Tetragonal ScB4N5 from first principles

This crystal was modelled from ScAl4N5 (I-4m2; itself made from AlN by substitution) by replacing Al by B.

Method
Structure relaxed by r2SCAN in our DFT code. Also run on that structure: the hybrid HSE06 (our DFT code) and RPA@r2SCAN (VASP). Relaxed separately: PBEsol (our DFT code).

Computing times, on virtual CPUs of a shared AMD EPYC server
Method | k-points | One run
r2SCAN (our DFT code) | 10×10×10 | 60 s on 1 CPU
r2SCAN (VASP) | 10×10×10 | not given
PBEsol (our DFT code) | 10×10×10 | 25 s on 1 CPU
SCAN (VASP) | 10×10×10 | not given
MS-PBEl (VASP) | 10×10×10 | not given
HSE06 (our DFT code) | 10×10×10 | 2.4 min on 6 CPUs
RPA@r2SCAN (VASP) | n/a | not given
One run is the wall time to compute the 10-atom cell from scratch, at fixed geometry with those k-points, plus any analysis of its bands, orbitals and charges, which differs between methods. The RPA's time for a cell covers about twenty starts of its program, on the primitive cell and several k-meshes, which count as one run.

A machine-learned potential finds that this structure, once disturbed, distorts and gains at least 147 meV per atom. The RPA's numerical error is about 5 meV per atom in a crystal with a clear gap and 15 in one without, or at times three times that, so it doesn't resolve smaller differences. The density of states is a broadened average over interpolated bands, and can be 20% or more from the value at the Fermi level itself.

Structure
{"space_group": "I-4m2 (No. 119)", "abc_angstrom": [2.679, 2.679, 20.061], "angles": [90, 90, 90], "sites": [["N", "4f", 0, 0.5, 0.0745], ["N", "4f", 0.5, 0, 0.1622], ["N", "2c", 0, 0.5, 0.25], ["B", "4e", 0, 0, 0.3826], ["B", "4e", 0, 0, 0.206], ["Sc", "2a", 0, 0, 0]]}

Properties
Band gap (eV): r2SCAN gives 0.03, HSE06 gives 0.87, PBEsol gives 0.00
Formation energy (eV/atom): r2SCAN gives −0.995, PBEsol gives −1.017, RPA@r2SCAN gives −0.925
Volume per atom (Å³): r2SCAN gives 7.20, PBEsol gives 7.12
Density of states at E_F (states/eV per atom): PBEsol gives 0.21
Highest phonon at Γ (cm⁻¹): PBEsol gives 1112

Stability
At 0 K, PBEsol finds it unstable against strain.